Relaxed structures: LaSbFe2O6

In LaSbFe2O6, every Fe atom was replaced by Al, Sc or Ru. Each began in the structure of LaSbFe2O6, and the atoms and the lattice relaxed within its symmetry.

LaSbAl2O6 (R32), unstable to distortion according to a learned potential, relaxed in PBEsol (VASP):
{"group": "R32", "cell": {"a": 5.333, "c": 12.942}, "sites": [["Al", "6c", 0, 0, 0.2492], ["La", "3b", 0, 0, 0.5], ["O", "9d", 0, 0.4349, 0], ["O", "9e", 0, 0.5486, 0.5], ["Sb", "3a", 0, 0, 0]]}

LaSbSc2O6 (R32), unstable to distortion according to a learned potential, relaxed in PBEsol (VASP):
{"group": "R32", "cell": {"a": 5.701, "c": 13.716}, "sites": [["La", "3b", 0, 0, 0.5], ["O", "9d", 0, 0.3896, 0], ["O", "9e", 0, 0.5939, 0.5], ["Sb", "3a", 0, 0, 0], ["Sc", "6c", 0, 0, 0.2485]]}

LaSbAl2O6 (R32), held on the lattice of LaSbFe2O6, relaxed in PBEsol (VASP):
{"group": "R32", "cell": {"a": 5.432, "c": 12.963}, "sites": [["Al", "6c", 0, 0, 0.2489], ["La", "3b", 0, 0, 0.5], ["O", "9d", 0, 0.431, 0], ["O", "9e", 0, 0.5535, 0.5], ["Sb", "3a", 0, 0, 0]]}
